Relaxed structures: Ti5CN4

Biaxial strain was applied to Ti5CN4 in the (0001) plane. Positive strain is tensile. Indices refer to the conventional cell of the ordered crystal (R-3m). On the cubic axes of the simpler crystal in which C and N aren't told apart, (0001) is of the type {111}. The atoms and the rest of the lattice relaxed, so that the only stress is the imposed one.

Ti5CN4 (R-3m), -2% biaxial strain in the (0001) plane, relaxed in PBEsol (Quantum ESPRESSO):
{"group": "R-3m", "cell": {"a": 2.927, "c": 37.038}, "sites": [["C", "3b", 0, 0, 0.5], ["N", "6c", 0, 0, 0.0991], ["N", "6c", 0, 0, 0.3002], ["Ti", "3a", 0, 0, 0], ["Ti", "6c", 0, 0, 0.2], ["Ti", "6c", 0, 0, 0.3995]]}

Ti5CN4 (R-3m), -1% biaxial strain in the (0001) plane, relaxed in PBEsol (Quantum ESPRESSO):
{"group": "R-3m", "cell": {"a": 2.957, "c": 36.788}, "sites": [["C", "3b", 0, 0, 0.5], ["N", "6c", 0, 0, 0.099], ["N", "6c", 0, 0, 0.3002], ["Ti", "3a", 0, 0, 0], ["Ti", "6c", 0, 0, 0.2], ["Ti", "6c", 0, 0, 0.3995]]}

Ti5CN4 (R-3m), +1% biaxial strain in the (0001) plane, relaxed in PBEsol (Quantum ESPRESSO):
{"group": "R-3m", "cell": {"a": 3.017, "c": 36.307}, "sites": [["C", "3b", 0, 0, 0.5], ["N", "6c", 0, 0, 0.0989], ["N", "6c", 0, 0, 0.3002], ["Ti", "3a", 0, 0, 0], ["Ti", "6c", 0, 0, 0.2], ["Ti", "6c", 0, 0, 0.3994]]}

Ti5CN4 (R-3m), +2% biaxial strain in the (0001) plane, relaxed in PBEsol (Quantum ESPRESSO):
{"group": "R-3m", "cell": {"a": 3.047, "c": 36.073}, "sites": [["C", "3b", 0, 0, 0.5], ["N", "6c", 0, 0, 0.0988], ["N", "6c", 0, 0, 0.3002], ["Ti", "3a", 0, 0, 0], ["Ti", "6c", 0, 0, 0.2], ["Ti", "6c", 0, 0, 0.3993]]}

Ti5CN4 (R-3m), +2% biaxial strain in the (0001) plane, other dimensions held, relaxed in PBEsol (Quantum ESPRESSO):
{"group": "R-3m", "cell": {"a": 3.047, "c": 36.545}, "sites": [["C", "3b", 0, 0, 0.5], ["N", "6c", 0, 0, 0.0988], ["N", "6c", 0, 0, 0.3002], ["Ti", "3a", 0, 0, 0], ["Ti", "6c", 0, 0, 0.2], ["Ti", "6c", 0, 0, 0.3994]]}
